Relaxed structures: Ag3SiTe4

One point defect at a time was put into Ag3SiTe4: Te vacancy (site 1 of 3); Te vacancy (site 2 of 3); Te vacancy (site 3 of 3). The perfect cell has 32 atoms. Its lattice was held, and the atoms relaxed.

A neutral Te vacancy (site 2 of 3) in Ag3SiTe4 (Pmn21), 32-atom cell, relaxed in r2SCAN:
31
Lattice="0 7.6693 7.3836 0 -7.6693 7.3836 8.5992 0 7.3836" pbc="T T T"
Te 0 -1.083 2.747
Si 0 1.352 2.959
Te 0 -6.286 6.327
Te 4.148 0.959 6.402
Te 2.258 -2.603 6.538
Ag 0 6.485 7.33
Ag 2.353 -5.243 7.393
Si 4.288 -1.359 7.371
Ag 0 -1.505 7.571
Ag 2.544 2.643 7.756
Te 4.247 -1.392 9.889
Te 4.352 6.277 9.889
Te 2.085 -5.067 10.209
Te 0 -0.908 10.2
Te 6.514 2.602 10.209
Te 2.047 2.616 10.398
Ag 4.308 -6.569 11.012
Ag 4.291 1.1 11.012
Ag 2.044 -2.43 11.192
Ag 6.42 -2.389 11.204
Si 0 1.401 11.204
Ag 6.555 5.24 11.192
Ag 2.179 5.28 11.204
Te 4.451 0.959 13.785
Te 2.26 -2.584 13.915
Te 6.341 -2.603 13.921
Te 6.339 5.085 13.915
Ag 6.246 -5.243 14.777
Si 4.311 -1.359 14.755
Ag 6.055 2.643 15.14
Te 6.552 2.616 17.781

A neutral Te vacancy (site 2 of 3) in Ag3SiTe4 (Pmn21), 32-atom cell, relaxed in PBEsol:
31
Lattice="0 7.5716 7.2899 0 -7.5716 7.2899 8.4961 0 7.2899" pbc="T T T"
Te 0 -1.129 2.696
Si 0 1.315 2.901
Te 0 -6.209 6.292
Te 4.102 0.985 6.307
Te 2.221 -2.572 6.444
Ag 2.318 -5.163 7.296
Si 4.247 -1.329 7.282
Ag 0 6.401 7.25
Ag 0 -1.493 7.471
Ag 2.519 2.622 7.665
Te 4.186 -1.364 9.801
Te 4.31 6.207 9.801
Te 2.091 -4.992 10.051
Te 0 -0.938 10.067
Te 6.405 2.579 10.051
Te 2.043 2.592 10.272
Ag 4.244 -6.471 10.874
Ag 4.252 1.101 10.874
Ag 2.019 -2.431 11.047
Ag 6.477 5.14 11.047
Ag 6.339 -2.361 11.057
Si 0 1.368 11.073
Ag 2.157 5.211 11.057
Te 4.394 0.985 13.597
Te 2.205 -2.561 13.731
Te 6.276 -2.572 13.734
Te 6.291 5.011 13.731
Ag 6.178 -5.163 14.586
Si 4.249 -1.329 14.572
Ag 5.977 2.622 14.955
Te 6.453 2.592 17.562
